Relaxed structures: Pb5Sn3S4Se4

In Pb5Sn3S4Se4, one Sn atom in 6 (site 3 of 3) was replaced by Al, Ga or In. All runs used one cell of 32 atoms, in which the atoms and the lattice relaxed.

Pb5Sn3S4Se4 (Pmm2), relaxed in PBEsol:
{"group": "Pmm2", "cell": {"a": 5.939, "b": 5.952, "c": 11.9}, "sites": [["Pb", "1a", 0, 0, 0.5024], ["Pb", "1b", 0, 0.5, 0.2418], ["Pb", "1b", 0, 0.5, 0.7542], ["Pb", "1c", 0.5, 0, 0.7466], ["Pb", "1d", 0.5, 0.5, 0.9948], ["S", "1a", 0, 0, 0.7588], ["S", "1b", 0, 0.5, 0.9968], ["S", "1c", 0.5, 0, 0.4946], ["S", "1d", 0.5, 0.5, 0.747], ["Se", "1a", 0, 0, 0.2506], ["Se", "1b", 0, 0.5, 0.4993], ["Se", "1c", 0.5, 0, 0.0001], ["Se", "1d", 0.5, 0.5, 0.256], ["Sn", "1a", 0, 0, 0.9925], ["Sn", "1c", 0.5, 0, 0.2607], ["Sn", "1d", 0.5, 0.5, 0.5036]]}

Al substituting for Sn (site 3 of 3) in Pb5Sn3S4Se4 (Pmm2), 1 in 6, relaxed in r2SCAN:
32
Lattice="-5.9843 5.9955 0 -5.9843 -5.9955 0 5.9843 0 12.1115" pbc="T T T"
Pb -5.984 -2.998 2.925
Pb -5.984 2.998 2.925
Se -2.992 -3.344 3.092
Se -6.345 0 3.102
Se 0.361 0 3.102
Se -2.992 3.344 3.092
Sn -2.992 0 3.225
Al -8.976 0 3.513
S -8.976 0 5.844
S -2.992 0 5.827
Se -5.984 -2.998 6.042
Pb -5.992 0 6.032
Pb 0.008 0 6.032
Se -5.984 2.998 6.042
Sn -2.992 -2.999 6.1
Sn -2.992 2.999 6.1
S -2.992 -3 9.032
S -2.992 3 9.032
Pb 0 -2.998 9.146
Pb -2.992 0 9.088
Pb 2.992 0 9.122
Pb 0 2.998 9.146
S -5.985 0 9.247
S 0.001 0 9.247
Sn -5.968 0 11.964
Se -2.992 0 11.964
Sn -0.017 0 11.964
Se 2.992 0 11.996
Pb -2.992 -2.977 12.087
S 0 -2.998 12.055
Pb -2.992 2.977 12.087
S 0 2.998 12.055

Al substituting for Sn (site 3 of 3) in Pb5Sn3S4Se4 (Pmm2), 1 in 6, relaxed in PBEsol:
32
Lattice="-5.9066 5.921 0 -5.9066 -5.921 0 5.9066 0 11.8753" pbc="T T T"
Se -8.86 0 0.026
Pb -5.907 -2.96 2.882
Pb -5.907 2.96 2.882
Se -2.953 -3.245 3.005
Se -6.193 0 2.961
Se 0.287 0 2.961
Se -2.953 3.245 3.005
Sn -2.953 0 3.128
Al -8.86 0 3.304
S -8.86 0 5.673
S -2.953 0 5.792
Se -5.907 -2.96 5.914
Se -5.907 2.96 5.914
Sn -2.953 -2.959 5.982
Pb -5.913 0 5.982
Pb 0.006 0 5.982
Sn -2.953 2.959 5.982
S -2.953 -2.962 8.836
S -2.953 2.962 8.836
Pb -2.953 0 8.939
Pb 2.953 0 8.922
Pb 0 -2.96 8.969
S -5.906 0 8.987
S 0 0 8.987
Pb 0 2.96 8.969
S 0 -2.96 11.835
Pb -2.953 -2.945 11.836
Sn -5.885 0 11.812
Sn -0.022 0 11.812
Se 2.953 0 11.845
Pb -2.953 2.945 11.836
S 0 2.96 11.835

Ga substituting for Sn (site 3 of 3) in Pb5Sn3S4Se4 (Pmm2), 1 in 6, relaxed in r2SCAN:
32
Lattice="-5.9713 6.0087 0 -5.9713 -6.0087 0 5.9713 0 12.1327" pbc="T T T"
Pb -5.971 -3.004 2.877
Pb -5.971 3.004 2.877
Se -5.998 0 3.094
Se 0.027 0 3.094
Se -2.986 -3.02 3.191
Sn -2.986 0 3.195
Se -2.986 3.02 3.191
Ga -8.957 0 3.302
S -2.986 0 5.939
Sn -2.986 -3.02 5.968
S -8.957 0 5.994
Pb -5.981 0 5.996
Pb 0.01 0 5.996
Sn -2.986 3.02 5.968
Se 0 -3.004 6.093
Se 0 3.004 6.093
Pb 2.986 0 9.047
Pb 0 -3.004 9.133
Pb -2.986 0 9.093
Pb 0 3.004 9.133
S -2.986 -3.007 9.19
S -2.986 3.007 9.19
S -5.974 0 9.293
S 0.003 0 9.293
Pb -2.986 -2.999 12.028
Sn -5.965 0 11.98
Sn -0.007 0 11.98
Pb -2.986 2.999 12.028
S 0 -3.004 12.104
Se -2.986 0 12.075
Se 2.986 0 12.115
S 0 3.004 12.104

Ga substituting for Sn (site 3 of 3) in Pb5Sn3S4Se4 (Pmm2), 1 in 6, relaxed in PBEsol:
32
Lattice="-5.9044 5.9339 0 -5.9044 -5.9339 0 5.9044 0 11.8687" pbc="T T T"
Se -8.857 0 0.049
Se -2.952 0 0.034
Pb -5.904 -2.967 2.87
Pb -5.904 2.967 2.87
Se -2.952 -3.002 3.04
Se -5.943 0 2.964
Se 0.039 0 2.964
Se -2.952 3.002 3.04
Ga -8.857 0 3.109
Sn -2.952 0 3.069
Sn -2.952 -2.981 5.94
Se 0 -2.967 5.944
S -8.857 0 5.871
Pb -5.915 0 5.927
S -2.952 0 5.881
Pb 0.011 0 5.927
Sn -2.952 2.981 5.94
Se 0 2.967 5.944
Pb 2.952 0 8.814
S -2.952 -2.968 8.859
Pb 0 -2.967 8.949
Pb -2.952 0 8.869
S -2.952 2.968 8.859
Pb 0 2.967 8.949
S -5.906 0 9.015
S 0.001 0 9.015
Pb -2.952 -2.959 11.826
S 0 -2.967 11.843
Sn -5.895 0 11.793
Sn -0.009 0 11.793
Pb -2.952 2.959 11.826
S 0 2.967 11.843

In substituting for Sn (site 3 of 3) in Pb5Sn3S4Se4 (Pmm2), 1 in 6, relaxed in r2SCAN:
32
Lattice="-6.0065 6.0209 0 -6.0065 -6.0209 0 6.0065 0 12.0997" pbc="T T T"
Pb -3.003 -3.01 0.022
Pb -3.003 3.01 0.022
Pb -6.007 -3.01 2.941
Pb -6.007 3.01 2.941
Se -3.003 -3.067 3.011
Se -3.003 3.067 3.011
Se -6.069 0 3.082
Se 0.062 0 3.082
In -9.01 0 3.211
Sn -3.003 0 3.226
S -3.003 0 5.933
Se 0 -3.01 6.049
S -9.01 0 5.967
Pb -6.014 0 6.04
Pb 0.007 0 6.04
Se 0 3.01 6.049
Sn -3.003 -3.031 6.164
Sn -3.003 3.031 6.164
S -3.003 -3.01 8.933
S -3.003 3.01 8.933
Pb 0 -3.01 9.142
Pb -3.003 0 9.079
Pb 3.003 0 9.058
Pb 0 3.01 9.142
S -6.005 0 9.235
S -0.002 0 9.235
S 0 -3.01 12.049
Sn -6.01 0 11.965
Se -3.003 0 12.037
Sn 0.003 0 11.965
Se 3.003 0 12.021
S 0 3.01 12.049

In substituting for Sn (site 3 of 3) in Pb5Sn3S4Se4 (Pmm2), 1 in 6, relaxed in PBEsol:
32
Lattice="-5.9302 5.9454 0 -5.9302 -5.9454 0 5.9302 0 11.8873" pbc="T T T"
Se -8.895 0 0.035
Se -2.965 0 0.025
Pb -5.93 -2.973 2.876
Pb -5.93 2.973 2.876
Se -2.965 -3.005 3.022
Se -5.967 0 2.971
Se 0.037 0 2.971
Se -2.965 3.005 3.022
In -8.895 0 3.08
Sn -2.965 0 3.085
Se -5.93 -2.973 5.937
S -8.895 0 5.894
S -2.965 0 5.895
Se -5.93 2.973 5.937
Sn -2.965 -2.981 5.99
Pb -5.933 0 5.979
Pb 0.003 0 5.979
Sn -2.965 2.981 5.99
S -2.965 -2.973 8.853
Pb -2.965 0 8.879
Pb 2.965 0 8.858
S -2.965 2.973 8.853
Pb 0 -2.973 8.966
S -5.93 0 9.016
S 0 0 9.016
Pb 0 2.973 8.966
Pb -2.965 -2.971 11.833
Sn -5.929 0 11.812
Sn -0.001 0 11.812
Pb -2.965 2.971 11.833
S 0 -2.973 11.854
S 0 2.973 11.854
